Relaxed structures: AgCu2Cl4

In AgCu2Cl4, one Cu atom in 8 was replaced by Zn, Cd or Hg. All runs used one cell of 28 atoms, in which the atoms and the lattice relaxed.

AgCu2Cl4 (P-42m), spin-polarized, relaxed in PBEsol:
{"group": "P-42m", "cell": {"a": 5.191, "c": 5.874}, "sites": [["Ag", "1a", 0, 0, 0], ["Cl", "4n", 0.2612, 0.2612, 0.7239], ["Cu", "2f", 0, 0.5, 0.5]]}

Zn substituting for Cu in AgCu2Cl4 (P-42m), 1 in 8, spin-polarized, relaxed in PBEsol:
{"group": "I222", "cell": {"a": 10.392, "b": 10.434, "c": 11.809}, "sites": [["Ag", "8k", 0.2454, 0.0051, 0.2528], ["Cl", "8k", 0.1175, 0.1312, 0.6125], ["Cl", "8k", 0.1182, 0.1307, 0.1118], ["Cl", "8k", 0.1188, 0.3696, 0.8881], ["Cl", "8k", 0.1224, 0.3708, 0.3886], ["Cu", "2a", 0, 0, 0], ["Cu", "2c", 0, 0, 0.5], ["Cu", "2d", 0, 0.5, 0], ["Cu", "8k", 0.2466, 0.2547, 0.0042], ["Zn", "2b", 0, 0.5, 0.5]]}

Zn substituting for Cu in AgCu2Cl4 (P-42m), 1 in 8, spin-polarized, relaxed in r2SCAN (doubtful):
{"group": "I222", "cell": {"a": 10.37, "b": 10.492, "c": 12.175}, "sites": [["Ag", "8k", 0.2448, 0.005, 0.2519], ["Cl", "8k", 0.1157, 0.3687, 0.8867], ["Cl", "8k", 0.1159, 0.1327, 0.6123], ["Cl", "8k", 0.1163, 0.1328, 0.1111], ["Cl", "8k", 0.1226, 0.3713, 0.3909], ["Cu", "2a", 0, 0, 0], ["Cu", "2c", 0, 0, 0.5], ["Cu", "2d", 0, 0.5, 0], ["Cu", "8k", 0.2449, 0.2582, 0.0045], ["Zn", "2b", 0, 0.5, 0.5]]}

Cd substituting for Cu in AgCu2Cl4 (P-42m), 1 in 8, spin-polarized, relaxed in PBEsol:
{"group": "I222", "cell": {"a": 10.408, "b": 10.592, "c": 11.804}, "sites": [["Ag", "8k", 0.0081, 0.2404, 0.2447], ["Cd", "2b", 0, 0.5, 0.5], ["Cl", "8k", 0.1282, 0.3841, 0.1139], ["Cl", "8k", 0.1305, 0.1197, 0.3902], ["Cl", "8k", 0.1319, 0.1196, 0.891], ["Cl", "8k", 0.1396, 0.3683, 0.6219], ["Cu", "2a", 0, 0, 0], ["Cu", "2c", 0, 0, 0.5], ["Cu", "2d", 0, 0.5, 0], ["Cu", "8k", 0.2428, 0.2568, 0.9989]]}

Hg substituting for Cu in AgCu2Cl4 (P-42m), 1 in 8, spin-polarized, relaxed in PBEsol:
{"group": "I222", "cell": {"a": 10.41, "b": 10.646, "c": 11.774}, "sites": [["Ag", "8k", 0.008, 0.2387, 0.2445], ["Cl", "8k", 0.1273, 0.3848, 0.1149], ["Cl", "8k", 0.1308, 0.1198, 0.3907], ["Cl", "8k", 0.1322, 0.1202, 0.892], ["Cl", "8k", 0.1417, 0.3658, 0.6234], ["Cu", "2a", 0, 0, 0], ["Cu", "2c", 0, 0, 0.5], ["Cu", "2d", 0, 0.5, 0], ["Cu", "8k", 0.2418, 0.2581, 0.0003], ["Hg", "2b", 0, 0.5, 0.5]]}
